Relaxed structures: AuCu3

In AuCu3, one Cu atom in 18 was replaced by Li or Ag. All runs used one cell of 24 atoms, in which the atoms and the lattice relaxed.

AuCu3 (P63/mmc), relaxed in HSE06:
{"group": "P6_3/mmc", "cell": {"a": 5.321, "c": 4.389}, "sites": [["Au", "2d", "1/3", "2/3", 0.75], ["Cu", "6h", 0.1627, 0.3255, 0.25]]}

Li substituting for Cu in AuCu3 (P63/mmc), 1 in 18, relaxed in r2SCAN:
24
Lattice="2.6446 4.5808 -4.3221 2.6446 -4.5808 -4.3221 -5.2663 0 -4.3081" pbc="T T T"
Cu -1.278 -0.731 -9.728
Cu 1.301 -0.726 -9.735
Cu 0.025 1.464 -9.714
Cu -1.366 -3.869 -7.562
Li 0.013 -1.526 -7.556
Au 2.627 -1.527 -7.577
Cu -1.272 0.747 -7.555
Cu 1.299 0.747 -7.556
Cu 4.008 0.74 -7.564
Au 0.013 3.042 -7.556
Au -2.6 -1.527 -7.534
Cu -2.631 3.099 -7.546
Cu 2.646 -3.079 -5.401
Au 0.01 -3.039 -5.414
Cu -3.991 -0.727 -5.392
Cu -1.274 -0.726 -5.376
Cu 1.304 -0.731 -5.383
Au -2.628 1.542 -5.375
Cu 0.002 1.464 -5.397
Au 2.646 1.54 -5.401
Cu 1.373 3.854 -5.397
Cu 0.013 -1.482 -3.243
Cu -1.252 0.712 -3.227
Cu 1.285 0.74 -3.239

Li substituting for Cu in AuCu3 (P63/mmc), 1 in 18, relaxed in PBEsol:
24
Lattice="2.6249 4.5492 -4.2987 2.6249 -4.5492 -4.2987 -5.2389 0 -4.292" pbc="T T T"
Cu -1.281 -0.729 -9.68
Cu 1.289 -0.725 -9.684
Cu 0.015 1.46 -9.667
Cu -1.358 -3.837 -7.525
Au -2.594 -1.518 -7.503
Li 0.006 -1.508 -7.519
Au 2.606 -1.518 -7.534
Cu -1.277 0.745 -7.519
Cu 1.289 0.745 -7.519
Cu 3.973 0.737 -7.525
Au 0.006 3.022 -7.519
Cu -2.621 3.073 -7.512
Cu 2.626 -3.056 -5.373
Au 0.005 -3.019 -5.388
Cu -3.967 -0.728 -5.369
Cu -1.276 -0.725 -5.354
Cu 1.294 -0.729 -5.357
Au -2.618 1.53 -5.351
Cu -0.003 1.46 -5.37
Au 2.626 1.528 -5.373
Cu 1.354 3.822 -5.37
Cu 0.009 -1.477 -3.227
Cu -1.254 0.712 -3.214
Cu 1.279 0.737 -3.22

Li substituting for Cu in AuCu3 (P63/mmc), 1 in 18, relaxed in HSE06:
24
Lattice="2.6702 4.6171 -4.3964 2.6702 -4.6171 -4.3964 -5.3067 0 -4.3756" pbc="T T T"
Cu -1.293 -0.746 -9.887
Cu 1.332 -0.739 -9.9
Cu 0.032 1.493 -9.877
Cu -1.352 -3.889 -7.689
Au -2.619 -1.543 -7.658
Li 0.02 -1.544 -7.682
Au 2.658 -1.543 -7.705
Cu -1.291 0.758 -7.68
Cu 1.33 0.758 -7.683
Cu 4.036 0.751 -7.692
Cu -2.645 3.111 -7.67
Au 0.02 3.064 -7.682
Au 0.014 -3.063 -5.501
Cu 2.673 -3.091 -5.494
Cu -4.005 -0.741 -5.479
Cu -1.293 -0.739 -5.463
Cu 1.332 -0.746 -5.476
Cu 0.007 1.493 -5.486
Au -2.645 1.554 -5.465
Au 2.673 1.551 -5.494
Cu 1.375 3.876 -5.488
Cu 0.014 -1.506 -3.296
Cu -1.279 0.728 -3.278
Cu 1.31 0.751 -3.296

Ag substituting for Cu in AuCu3 (P63/mmc), 1 in 18, relaxed in r2SCAN:
24
Lattice="2.6663 4.5673 -4.3445 2.6663 -4.5673 -4.3445 -5.3592 0 -4.3607" pbc="T T T"
Cu 1.287 -0.76 -9.829
Cu -1.335 -0.749 -9.824
Cu -0.009 1.449 -9.778
Cu -1.417 -3.827 -7.616
Au -2.753 -1.505 -7.595
Ag -0.015 -1.45 -7.612
Au 2.722 -1.505 -7.63
Cu 4.064 0.745 -7.593
Cu -1.347 0.8 -7.636
Cu 1.316 0.8 -7.589
Cu -2.675 3.105 -7.625
Au -0.015 3.064 -7.612
Au -2.696 1.471 -5.495
Au -0.001 -3.096 -5.386
Cu 2.664 -3.085 -5.432
Cu -1.318 -0.76 -5.395
Cu -4.087 -0.749 -5.431
Cu 1.305 -0.749 -5.4
Cu -0.022 1.449 -5.447
Au 2.664 1.511 -5.432
Cu 1.389 3.818 -5.449
Cu -0.022 -1.462 -3.256
Cu -1.28 0.74 -3.264
Cu 1.264 0.745 -3.271

Ag substituting for Cu in AuCu3 (P63/mmc), 1 in 18, relaxed in PBEsol:
24
Lattice="2.6478 4.5445 -4.3231 2.6478 -4.5445 -4.3231 -5.3121 0 -4.3333" pbc="T T T"
Cu 1.289 -0.755 -9.773
Cu -1.32 -0.744 -9.766
Cu -0.003 1.453 -9.726
Cu -1.392 -3.808 -7.574
Au -2.723 -1.502 -7.554
Ag -0.01 -1.451 -7.571
Au 2.704 -1.502 -7.588
Cu 4.03 0.741 -7.555
Cu -1.332 0.79 -7.592
Cu 1.313 0.79 -7.55
Au -0.01 3.044 -7.571
Cu -2.647 3.082 -7.582
Au -2.669 1.47 -5.461
Au 0.002 -3.075 -5.359
Cu 2.646 -3.064 -5.405
Cu -1.308 -0.755 -5.37
Cu -4.042 -0.745 -5.4
Cu 1.301 -0.744 -5.376
Cu -0.016 1.453 -5.417
Au 2.646 1.508 -5.405
Cu 1.375 3.8 -5.42
Cu 1.263 0.741 -3.255
Cu -0.02 -1.463 -3.238
Cu -1.275 0.736 -3.245

Ag substituting for Cu in AuCu3 (P63/mmc), 1 in 18, relaxed in HSE06:
24
Lattice="2.6705 4.6109 -4.4055 2.6705 -4.6109 -4.4055 -5.405 0 -4.445" pbc="T T T"
Cu -1.381 -0.759 -9.98
Cu 1.284 -0.769 -9.973
Cu -0.039 1.485 -9.935
Cu -1.39 0.803 -7.762
Cu -2.713 3.118 -7.752
Cu -1.429 -3.861 -7.738
Au -2.792 -1.526 -7.73
Ag -0.037 -1.474 -7.733
Au 2.717 -1.526 -7.735
Cu 1.315 0.803 -7.703
Cu 4.05 0.756 -7.706
Au -0.037 3.085 -7.733
Au -2.727 1.495 -5.586
Au -0.018 -3.116 -5.474
Cu 2.665 -3.103 -5.51
Cu -4.109 -0.762 -5.527
Cu -1.358 -0.769 -5.493
Cu 1.306 -0.759 -5.485
Cu -0.036 1.485 -5.531
Au 2.665 1.531 -5.51
Cu 1.363 3.849 -5.533
Cu -0.032 -1.493 -3.308
Cu -1.316 0.75 -3.322
Cu 1.28 0.756 -3.315
